Relaxed structures: Zr3Sn

One point defect at a time was put into Zr3Sn: Zr vacancy; Sn vacancy; Zr-on-Sn antisite. The perfect cell has 32 atoms. Its lattice was held, and the atoms relaxed.

A neutral Zr vacancy in Zr3Sn (Pm-3n), 32-atom cell, relaxed in PBEsol (Quantum ESPRESSO):
{"group": "I-4m2", "cell": {"a": 11.14, "c": 11.14}, "sites": [["Sn", "8i", 0, 0.2471, 0.8729], ["Sn", "8i", 0, 0.253, 0.3751], ["Zr", "2a", 0, 0, 0], ["Zr", "2c", 0, 0.5, 0.25], ["Zr", "2d", 0, 0.5, 0.75], ["Zr", "4e", 0, 0, 0.273], ["Zr", "4f", 0, 0.5, 0.0018], ["Zr", "16j", 0.1238, 0.2471, 0.1268], ["Zr", "16j", 0.1263, 0.2529, 0.624]]}

A neutral Sn vacancy in Zr3Sn (Pm-3n), 32-atom cell, relaxed in PBEsol (Quantum ESPRESSO):
{"group": "Im-3", "cell": {"a": 11.14}, "sites": [["Sn", "6b", 0, 0, 0.5], ["Sn", "8c", 0.25, 0.25, 0.25], ["Zr", "24g", 0, 0.2501, 0.1241], ["Zr", "24g", 0, 0.2506, 0.3741]]}

A neutral Zr-on-Sn antisite in Zr3Sn (Pm-3n), 32-atom cell, relaxed in PBEsol (Quantum ESPRESSO):
{"group": "Im-3", "cell": {"a": 11.14}, "sites": [["Sn", "6b", 0, 0, 0.5], ["Sn", "8c", 0.25, 0.25, 0.25], ["Zr", "2a", 0, 0, 0], ["Zr", "24g", 0, 0.246, 0.1271], ["Zr", "24g", 0, 0.252, 0.377]]}
